Relaxed structures: MoO3

Biaxial strain was applied to a sheet of MoO3 in its plane. Positive strain is tensile. Only the atoms relaxed in the strained cells.

A sheet of MoO3, -1.5% biaxial strain in its plane, relaxed in PBEsol (Quantum ESPRESSO) (doubtful):
8
Lattice="3.6168 0 0 0 3.7951 0 0 0 19.2697" pbc="T T F"
O 0.904 2.825 6.441
Mo 0.904 2.927 8.11
O 0.904 0.885 8.376
O 2.713 2.683 8.683
O 0.904 2.744 10.587
O 2.713 0.747 10.893
Mo 2.713 2.5 11.16
O 2.713 2.602 12.829

A sheet of MoO3, -1.5% biaxial strain in its plane, relaxed in PBE (VASP):
8
Lattice="3.629 0 0 0 3.8666 0 0 0 19.2697" pbc="T T F"
O 0.907 2.885 6.372
Mo 0.907 3.005 8.048
O 0.907 0.891 8.299
O 2.722 2.734 8.638
O 0.907 2.795 10.632
O 2.722 0.771 10.97
Mo 2.722 2.524 11.222
O 2.722 2.644 12.898

A sheet of MoO3, -0.75% biaxial strain in its plane, relaxed in PBEsol (Quantum ESPRESSO) (doubtful):
8
Lattice="3.6443 0 0 0 3.824 0 0 0 19.2697" pbc="T T F"
O 0.911 2.847 6.47
Mo 0.911 2.965 8.138
O 0.911 0.893 8.388
O 2.733 2.712 8.692
O 0.911 2.756 10.577
O 2.733 0.751 10.882
Mo 2.733 2.503 11.132
O 2.733 2.621 12.8

A sheet of MoO3, -0.75% biaxial strain in its plane, relaxed in PBE (VASP):
8
Lattice="3.6567 0 0 0 3.896 0 0 0 19.2697" pbc="T T F"
O 0.914 2.909 6.41
Mo 0.914 3.044 8.084
O 0.914 0.899 8.32
O 2.742 2.764 8.655
O 0.914 2.807 10.614
O 2.742 0.776 10.949
Mo 2.742 2.527 11.185
O 2.742 2.662 12.86

A sheet of MoO3, +0.75% biaxial strain in its plane, relaxed in PBE (VASP):
8
Lattice="3.7119 0 0 0 3.9549 0 0 0 19.2697" pbc="T T F"
O 0.928 2.953 6.473
Mo 0.928 3.12 8.145
O 0.928 0.912 8.353
O 2.784 2.827 8.684
O 0.928 2.828 10.586
O 2.784 0.789 10.916
Mo 2.784 2.535 11.125
O 2.784 2.702 12.797

A sheet of MoO3, +1.5% biaxial strain in its plane, relaxed in PBE (VASP):
8
Lattice="3.7395 0 0 0 3.9843 0 0 0 19.2697" pbc="T T F"
O 0.935 2.974 6.502
Mo 0.935 3.158 8.173
O 0.935 0.917 8.367
O 2.805 2.86 8.697
O 0.935 2.837 10.572
O 2.805 0.796 10.902
Mo 2.805 2.539 11.097
O 2.805 2.723 12.767
